Relaxed structures: HfO2

Biaxial strain was applied to HfO2 in the (001) plane. Positive strain is tensile. The atoms and the rest of the lattice relaxed, so that the only stress is the imposed one.

HfO2 (I41/amd), -1% biaxial strain in the (001) plane, relaxed in PBE (VASP):
{"group": "I4_1/amd", "origin": 2, "cell": {"a": 3.965, "c": 10.714}, "sites": [["Hf", "4b", 0, 0.25, 0.375], ["O", "8e", 0, 0.25, 0.1747]]}

HfO2 (I41/amd), -2% biaxial strain in the (001) plane, relaxed in PBE (VASP):
{"group": "I4_1/amd", "origin": 2, "cell": {"a": 3.925, "c": 10.855}, "sites": [["Hf", "4b", 0, 0.25, 0.375], ["O", "8e", 0, 0.25, 0.1764]]}

HfO2 (I41/amd), -3% biaxial strain in the (001) plane, relaxed in PBE (VASP):
{"group": "I4_1/amd", "origin": 2, "cell": {"a": 3.885, "c": 11.005}, "sites": [["Hf", "4a", 0, 0.25, 0.875], ["O", "8e", 0, 0.25, 0.0719]]}

HfO2 (I41/amd), -3% biaxial strain in the (001) plane, other dimensions held, relaxed in PBE (VASP):
{"group": "I4_1/amd", "origin": 2, "cell": {"a": 3.885, "c": 10.579}, "sites": [["Hf", "4a", 0, 0.25, 0.875], ["O", "8e", 0, 0.25, 0.0757]]}
